Relaxed structures: K2PbSe2O8

Biaxial strain was applied to K2PbSe2O8 in the (11-20) plane. Positive strain is tensile. The atoms and the rest of the lattice relaxed, so that the only stress is the imposed one.

K2PbSe2O8 (R-3m), relaxed in r2SCAN (our DFT code):
{"group": "R-3m", "cell": {"a": 5.699, "c": 21.147}, "sites": [["K", "6c", 0, 0, 0.1996], ["O", "6c", 0, 0, 0.3238], ["O", "18h", 0.0178, 0.5089, 0.2392], ["Pb", "3a", 0, 0, 0], ["Se", "6c", 0, 0, 0.4012]]}

K2PbSe2O8 (R-3m), relaxed in PBEsol+D3 (SIESTA):
{"group": "R-3m", "cell": {"a": 5.658, "c": 21.154}, "sites": [["K", "6c", 0, 0, 0.2006], ["O", "6c", 0, 0, 0.3226], ["O", "18h", 0.0057, 0.5028, 0.2372], ["Pb", "3a", 0, 0, 0], ["Se", "6c", 0, 0, 0.4023]]}

K2PbSe2O8 (R-3m), -0.8% biaxial strain in the (11-20) plane, relaxed in r2SCAN (our DFT code):
{"group": "C2/m", "cell": {"a": 9.793, "b": 5.738, "c": 7.718, "beta": 115.02}, "sites": [["K", "4i", 0.199, 0, 0.5978], ["O", "4i", 0.1788, 0.5, 0.0296], ["O", "4i", 0.23, 0.5, 0.7146], ["O", "8j", 0.0073, 0.2649, 0.2825], ["Pb", "2a", 0, 0, 0], ["Se", "4i", 0.0986, 0.5, 0.7956]]}

K2PbSe2O8 (R-3m), -0.8% biaxial strain in the (11-20) plane, relaxed in PBEsol (our DFT code):
{"group": "C2/m", "cell": {"a": 9.778, "b": 5.731, "c": 7.716, "beta": 114.99}, "sites": [["K", "4i", 0.1996, 0, 0.5991], ["O", "4i", 0.1801, 0.5, 0.0323], ["O", "4i", 0.2315, 0.5, 0.715], ["O", "8j", 0.0077, 0.2631, 0.2817], ["Pb", "2a", 0, 0, 0], ["Se", "4i", 0.0993, 0.5, 0.7971]]}

K2PbSe2O8 (R-3m), -0.8% biaxial strain in the (11-20) plane, relaxed in PBEsol+D3 (SIESTA):
{"group": "C2/m", "cell": {"a": 9.72, "b": 5.698, "c": 7.708, "beta": 114.86}, "sites": [["K", "4i", 0.1998, 0, 0.601], ["O", "4i", 0.1802, 0.5, 0.0331], ["O", "4i", 0.234, 0.5, 0.7084], ["O", "8j", 0.0124, 0.2559, 0.2885], ["Pb", "2a", 0, 0, 0], ["Se", "4i", 0.0975, 0.5, 0.7922]]}

K2PbSe2O8 (R-3m), -1.6% biaxial strain in the (11-20) plane, relaxed in r2SCAN (our DFT code):
{"group": "C2/m", "cell": {"a": 9.714, "b": 5.78, "c": 7.655, "beta": 115.02}, "sites": [["K", "4i", 0.198, 0, 0.597], ["O", "4i", 0.1814, 0.5, 0.0306], ["O", "4i", 0.2296, 0.5, 0.7114], ["O", "8j", 0.0084, 0.2665, 0.2826], ["Pb", "2a", 0, 0, 0], ["Se", "4i", 0.0984, 0.5, 0.7949]]}

K2PbSe2O8 (R-3m), -1.6% biaxial strain in the (11-20) plane, relaxed in PBEsol (our DFT code):
{"group": "C2/m", "cell": {"a": 9.7, "b": 5.776, "c": 7.654, "beta": 114.99}, "sites": [["K", "4i", 0.1988, 0, 0.598], ["O", "4i", 0.1833, 0.5, 0.0332], ["O", "4i", 0.2309, 0.5, 0.7114], ["O", "8j", 0.0088, 0.2649, 0.2817], ["Pb", "2a", 0, 0, 0], ["Se", "4i", 0.0992, 0.5, 0.7964]]}

K2PbSe2O8 (R-3m), -1.6% biaxial strain in the (11-20) plane, relaxed in PBEsol+D3 (SIESTA):
{"group": "C2/m", "cell": {"a": 9.642, "b": 5.74, "c": 7.646, "beta": 114.86}, "sites": [["K", "4i", 0.1989, 0, 0.6005], ["O", "4i", 0.1832, 0.5, 0.034], ["O", "4i", 0.2334, 0.5, 0.705], ["O", "8j", 0.0136, 0.2576, 0.2885], ["Pb", "2a", 0, 0, 0], ["Se", "4i", 0.0973, 0.5, 0.7915]]}

K2PbSe2O8 (R-3m), -2.4% biaxial strain in the (11-20) plane, relaxed in r2SCAN (our DFT code):
{"group": "C2/m", "cell": {"a": 9.635, "b": 5.826, "c": 7.593, "beta": 115.02}, "sites": [["K", "4i", 0.1968, 0, 0.5962], ["O", "4i", 0.1841, 0.5, 0.0316], ["O", "4i", 0.2289, 0.5, 0.7081], ["O", "8j", 0.0096, 0.2683, 0.2825], ["Pb", "2a", 0, 0, 0], ["Se", "4i", 0.0981, 0.5, 0.7943]]}

K2PbSe2O8 (R-3m), -2.4% biaxial strain in the (11-20) plane, relaxed in PBEsol (our DFT code):
{"group": "C2/m", "cell": {"a": 9.621, "b": 5.825, "c": 7.591, "beta": 114.99}, "sites": [["K", "4i", 0.1977, 0, 0.5971], ["O", "4i", 0.1867, 0.5, 0.0342], ["O", "4i", 0.2302, 0.5, 0.7076], ["O", "8j", 0.0099, 0.2669, 0.2814], ["Pb", "2a", 0, 0, 0], ["Se", "4i", 0.099, 0.5, 0.7957]]}

K2PbSe2O8 (R-3m), -2.4% biaxial strain in the (11-20) plane, relaxed in PBEsol+D3 (SIESTA):
{"group": "C2/m", "cell": {"a": 9.563, "b": 5.788, "c": 7.583, "beta": 114.86}, "sites": [["K", "4i", 0.1976, 0, 0.6], ["O", "4i", 0.1866, 0.5, 0.0349], ["O", "4i", 0.2325, 0.5, 0.7012], ["O", "8j", 0.015, 0.2596, 0.2883], ["Pb", "2a", 0, 0, 0], ["Se", "4i", 0.097, 0.5, 0.7907]]}

K2PbSe2O8 (R-3m), -2.4% biaxial strain in the (11-20) plane, other dimensions held, relaxed in r2SCAN (our DFT code):
{"group": "C2/m", "cell": {"a": 9.635, "b": 5.699, "c": 7.593, "beta": 115.02}, "sites": [["K", "4i", 0.1978, 0, 0.5972], ["O", "4i", 0.1801, 0.5, 0.0304], ["O", "4i", 0.2299, 0.5, 0.7094], ["O", "8j", 0.0099, 0.2637, 0.2858], ["Pb", "2a", 0, 0, 0], ["Se", "4i", 0.0975, 0.5, 0.7927]]}

K2PbSe2O8 (R-3m), -2.4% biaxial strain in the (11-20) plane, other dimensions held, relaxed in PBEsol (our DFT code):
{"group": "C2/m", "cell": {"a": 9.621, "b": 5.691, "c": 7.591, "beta": 114.99}, "sites": [["K", "4i", 0.1983, 0, 0.598], ["O", "4i", 0.1809, 0.5, 0.0328], ["O", "4i", 0.2313, 0.5, 0.7098], ["O", "8j", 0.0105, 0.2619, 0.2855], ["Pb", "2a", 0, 0, 0], ["Se", "4i", 0.0979, 0.5, 0.7939]]}

K2PbSe2O8 (R-3m), -2.4% biaxial strain in the (11-20) plane, other dimensions held, relaxed in PBEsol+D3 (SIESTA):
{"group": "C2/m", "cell": {"a": 9.563, "b": 5.657, "c": 7.583, "beta": 114.86}, "sites": [["K", "4i", 0.199, 0, 0.6013], ["O", "4i", 0.1813, 0.5, 0.0337], ["O", "4i", 0.2335, 0.5, 0.7032], ["O", "8j", 0.0153, 0.2549, 0.292], ["Pb", "2a", 0, 0, 0], ["Se", "4i", 0.0961, 0.5, 0.7891]]}
